Relaxed structures: MgNi2P

Films of MgNi2P with (100) faces were cut to different thicknesses. Each has the bulk's composition, and bare surfaces. Indices refer to the conventional cell of the ordered crystal (Pnma). The in-plane lattice was held at the bulk's, and all atoms relaxed.

MgNi2P (Pnma), relaxed in PBEsol:
{"group": "Pnma", "cell": {"a": 6.382, "b": 6.279, "c": 4.97}, "sites": [["Mg", "4c", 0.0191, 0.75, 0.372], ["Ni", "8d", 0.1751, 0.553, 0.9016], ["P", "4c", 0.1252, 0.25, 0.1252]]}

The (100) surface of MgNi2P (Pnma), 6.4 Å film, relaxed in PBEsol:
16
Lattice="6.2792 0 0 0 4.9705 0 0 0 19.1385" pbc="T T F"
Mg 4.709 1.016 6.69
P 1.57 1.924 7.163
Ni 3.421 3.016 7.614
Ni 5.998 3.016 7.614
Ni 0.344 0.566 8.494
Ni 2.796 0.566 8.494
P 4.709 4.411 8.709
Mg 1.57 3.069 9.466
Mg 4.709 1.901 9.672
P 1.57 0.559 10.429
Ni 3.484 4.404 10.645
Ni 5.935 4.404 10.645
Ni 0.282 1.954 11.524
Ni 2.858 1.954 11.524
P 4.709 3.047 11.975
Mg 1.57 3.954 12.449

The (100) surface of MgNi2P (Pnma), 9.6 Å film, relaxed in PBEsol:
24
Lattice="6.2792 0 0 0 4.9705 0 0 0 22.3294" pbc="T T F"
Mg 4.709 0.974 6.688
P 1.57 1.887 7.172
Ni 3.42 2.941 7.649
Ni 5.999 2.941 7.649
Ni 0.34 0.498 8.456
Ni 2.8 0.498 8.456
P 4.709 4.346 8.695
Mg 1.57 3.049 9.487
Mg 4.709 1.82 9.706
P 1.57 0.565 10.36
Ni 3.479 4.405 10.65
Ni 5.94 4.405 10.65
Ni 0.34 1.92 11.68
Ni 2.8 1.92 11.68
P 4.709 3.05 11.97
Mg 1.57 4.305 12.623
Mg 4.709 0.564 12.843
P 1.57 1.861 13.635
Ni 3.479 2.983 13.873
Ni 5.94 2.983 13.873
Ni 0.28 0.456 14.68
Ni 2.86 0.456 14.68
P 4.709 4.372 15.157
Mg 1.57 3.46 15.641

The (100) surface of MgNi2P (Pnma), 12.8 Å film, relaxed in PBEsol:
32
Lattice="6.2792 0 0 0 4.9705 0 0 0 25.5204" pbc="T T F"
Mg 4.709 1.03 6.685
P 1.57 1.944 7.171
Ni 3.421 3.001 7.643
Ni 5.998 3.001 7.643
Ni 0.341 0.552 8.448
Ni 2.799 0.552 8.448
P 4.709 4.408 8.696
Mg 1.57 3.111 9.481
Mg 4.709 1.877 9.698
P 1.57 0.618 10.351
Ni 3.478 4.473 10.655
Ni 5.941 4.473 10.655
Ni 0.336 1.987 11.651
Ni 2.804 1.987 11.651
P 4.709 3.115 11.951
Mg 1.57 4.337 12.635
Mg 4.709 0.634 12.885
P 1.57 1.856 13.569
Ni 3.476 2.984 13.869
Ni 5.943 2.984 13.869
Ni 0.338 0.498 14.865
Ni 2.802 0.498 14.865
P 4.709 4.353 15.17
Mg 1.57 3.094 15.822
Mg 4.709 1.86 16.039
P 1.57 0.563 16.824
Ni 3.48 4.419 17.073
Ni 5.939 4.419 17.073
Ni 0.281 1.969 17.877
Ni 2.859 1.969 17.877
P 4.709 3.027 18.349
Mg 1.57 3.94 18.835

The (100) surface of MgNi2P (Pnma), 16.0 Å film, relaxed in PBEsol:
40
Lattice="6.2792 0 0 0 4.9705 0 0 0 28.7113" pbc="T T F"
Mg 4.709 0.994 6.686
P 1.57 1.909 7.17
Ni 3.421 2.966 7.642
Ni 5.998 2.966 7.642
Ni 0.341 0.519 8.451
Ni 2.799 0.519 8.451
P 4.709 4.371 8.696
Mg 1.57 3.077 9.479
Mg 4.709 1.843 9.698
P 1.57 0.584 10.352
Ni 3.478 4.438 10.656
Ni 5.941 4.438 10.656
Ni 0.336 1.955 11.646
Ni 2.804 1.955 11.646
P 4.709 3.078 11.954
Mg 1.57 4.298 12.632
Mg 4.709 0.599 12.878
P 1.57 1.824 13.561
Ni 3.473 2.94 13.874
Ni 5.946 2.94 13.874
Ni 0.333 0.455 14.837
Ni 2.806 0.455 14.837
P 4.709 4.309 15.15
Mg 1.57 3.084 15.833
Mg 4.709 1.813 16.079
P 1.57 0.592 16.758
Ni 3.475 4.44 17.065
Ni 5.944 4.44 17.065
Ni 0.338 1.953 18.056
Ni 2.802 1.953 18.056
P 4.709 3.069 18.359
Mg 1.57 4.328 19.013
Mg 4.709 0.591 19.232
P 1.57 1.886 20.015
Ni 3.48 3.004 20.261
Ni 5.939 3.004 20.261
Ni 0.281 0.481 21.07
Ni 2.858 0.481 21.07
P 4.709 4.394 21.541
Mg 1.57 3.479 22.026
